Relaxed structures: Au2In3Sn

One point defect at a time was put into Au2In3Sn: Au-on-In antisite (site 1 of 3); Au vacancy (next to 7 In and 1 Sn). The perfect cell has 24 atoms. Its lattice was held, and the atoms relaxed.

Au2In3Sn (R3m), relaxed in PBEsol (Quantum ESPRESSO):
{"group": "R3m", "cell": {"a": 4.625, "c": 22.778}, "sites": [["Au", "3a", 0, 0, 0.0002], ["Au", "3a", 0, 0, 0.4996], ["In", "3a", 0, 0, 0.1267], ["In", "3a", 0, 0, 0.623], ["In", "3a", 0, 0, 0.8753], ["Sn", "3a", 0, 0, 0.3752]]}

A neutral Au-on-In antisite (site 1 of 3) in Au2In3Sn (R3m), 24-atom cell, relaxed in PBEsol (Quantum ESPRESSO):
{"group": "R3m", "cell": {"a": 9.25, "c": 22.778}, "sites": [["Au", "3a", 0, 0, 0.0035], ["Au", "3a", 0, 0, 0.4976], ["Au", "3a", 0, 0, 0.876], ["Au", "9b", 0.0029, 0.5015, 0.0003], ["Au", "9b", 0.1694, 0.3388, 0.8323], ["In", "3a", 0, 0, 0.127], ["In", "3a", 0, 0, 0.6226], ["In", "9b", 0.0129, 0.5064, 0.6206], ["In", "9b", 0.1673, 0.3347, 0.2086], ["In", "9b", 0.1721, 0.3441, 0.4631], ["Sn", "3a", 0, 0, 0.3744], ["Sn", "9b", 0.0024, 0.5012, 0.3748]]}

A neutral Au vacancy (next to 7 In and 1 Sn) in Au2In3Sn (R3m), 24-atom cell, relaxed in PBEsol (Quantum ESPRESSO):
{"group": "R3m", "cell": {"a": 9.25, "c": 22.778}, "sites": [["Au", "3a", 0, 0, 0.5008], ["Au", "9b", 0.0013, 0.5007, 0.9995], ["Au", "9b", 0.1672, 0.3344, 0.8333], ["In", "3a", 0, 0, 0.1151], ["In", "3a", 0, 0, 0.3746], ["In", "3a", 0, 0, 0.6271], ["In", "9b", 0.0199, 0.5099, 0.629], ["In", "9b", 0.1681, 0.3363, 0.4566], ["In", "9b", 0.1721, 0.3442, 0.7069], ["Sn", "3a", 0, 0, 0.8803], ["Sn", "9b", 0.0039, 0.502, 0.8756]]}
